Relaxed structures: Ge2Si13C

One point defect at a time was put into Ge2Si13C: Si vacancy (site 2 of 13); Si vacancy (site 6 of 13); Si vacancy (site 10 of 13). The perfect cell has 32 atoms. Its lattice was held, and the atoms relaxed.

Ge2Si13C (Cm), relaxed in PBEsol:
{"group": "Cm", "cell": {"a": 16.389, "b": 3.761, "c": 12.516, "beta": 128.54}, "sites": [["C", "2a", 0.3107, 0.5, 0.9361], ["Ge", "2a", 0.1553, 0, 0.2117], ["Ge", "2a", 0.1923, 0, 0.0511], ["Si", "2a", 0.0233, 0, 0.8408], ["Si", "2a", 0.0358, 0.5, 0.3506], ["Si", "2a", 0.0529, 0.5, 0.1789], ["Si", "2a", 0.0696, 0, 0.6974], ["Si", "2a", 0.1769, 0.5, 0.7534], ["Si", "2a", 0.1899, 0.5, 0.5751], ["Si", "2a", 0.281, 0, 0.5948], ["Si", "2a", 0.2875, 0.5, 0.0692], ["Si", "2a", 0.3156, 0, 0.4407], ["Si", "2a", 0.3829, 0, 0.9622], ["Si", "2a", 0.4114, 0.5, 0.4678], ["Si", "2a", 0.4308, 0, 0.819], ["Si", "2a", 0.4352, 0.5, 0.3013]]}

A neutral Si vacancy (site 2 of 13) in Ge2Si13C (Cm), 32-atom cell, relaxed in PBEsol:
31
Lattice="0 -7.5218 0 8.1946 -1.8805 -0.0144 0.4141 -1.8805 9.79" pbc="T T T"
Ge 2.834 -3.788 0.533
Ge 2.701 -7.482 0.57
Si 4.225 -1.819 0.63
Si 4.257 -5.691 0.679
Si 7.847 -3.798 1.356
Si 7.63 -7.499 1.704
Ge 0.833 -7.502 2.074
Ge 0.938 -3.791 2.115
Si 4.858 -1.884 2.912
Si 4.821 -5.634 2.962
Si 6.203 -3.78 3.171
Si 6.092 -7.503 3.463
Si 1.758 -7.508 4.281
Si 1.663 -3.775 4.451
Si 3.07 -1.91 4.474
Si 3.117 -5.614 4.603
Si 6.874 -3.759 5.508
Si 6.857 -7.529 5.674
Si 8.22 -9.412 5.82
Si 8.134 -5.628 6.127
Si 3.806 -9.419 6.702
Si 3.917 -5.626 6.87
Si 5.234 -3.682 7.287
Si 5.189 -7.601 7.359
Si 0.714 -7.526 8.043
Si 2.047 -9.428 8.269
Si 2.034 -5.615 8.296
Si 0.614 -3.755 8.489
C 5.809 -3.343 9.031
C 5.814 -7.935 9.08
Si 6.947 -9.406 9.356

A neutral Si vacancy (site 6 of 13) in Ge2Si13C (Cm), 32-atom cell, relaxed in PBEsol:
31
Lattice="0 -7.5218 0 8.1946 -1.8805 -0.0144 0.4141 -1.8805 9.79" pbc="T T T"
Ge 2.799 -3.754 0.254
Ge 2.752 -7.53 0.486
Si 4.168 -5.633 0.744
Si 4.231 -1.884 0.659
Si 7.665 -7.499 1.762
Si 7.659 -3.785 1.755
Ge 0.954 -3.762 1.932
Ge 0.884 -7.523 2.083
Si 4.755 -1.881 2.967
Si 4.63 -5.64 3.132
Si 6.004 -7.495 3.446
Si 6.006 -3.788 3.448
Si 1.7 -3.764 4.253
Si 1.636 -7.529 4.359
Si 3.052 -1.874 4.605
Si 2.918 -5.648 4.883
Si 6.725 -7.484 5.676
Si 6.718 -3.802 5.679
Si 8.136 -5.633 5.782
Si 8.051 -9.413 5.876
Si 3.867 -9.399 6.865
Si 5.119 -7.416 7.481
Si 5.142 -3.849 7.454
Si 2.622 -5.647 7.647
Si 0.855 -3.915 7.931
Si 0.852 -7.367 7.978
Si 1.976 -9.406 8.223
C 6.07 -3.741 9.138
C 6.023 -7.539 9.213
Si 7.082 -9.326 9.39
Si 7.083 -5.717 9.377
